Relaxed structures: PbMgSnTe3

Superlattices of PbMgSnTe3 and PbMgSnSe3 were built with (11-20) interfaces. Each has n planes of Te and then n of Se, and n was varied. Each stands free: its atoms and lattice relaxed, so the two kinds of layer share one in-plane lattice. The two pure crystals are given unstrained, in the same structure.

PbMgSnTe3 (P3m1), relaxed in PBEsol (VASP):
{"group": "P3m1", "cell": {"a": 4.407, "c": 10.783}, "sites": [["Mg", "1a", 0, 0, 0.3316], ["Pb", "1c", "2/3", "1/3", 0.6617], ["Sn", "1b", "1/3", "2/3", 0.0085], ["Te", "1a", 0, 0, 0.84], ["Te", "1b", "1/3", "2/3", 0.4764], ["Te", "1c", "2/3", "1/3", 0.1818]]}
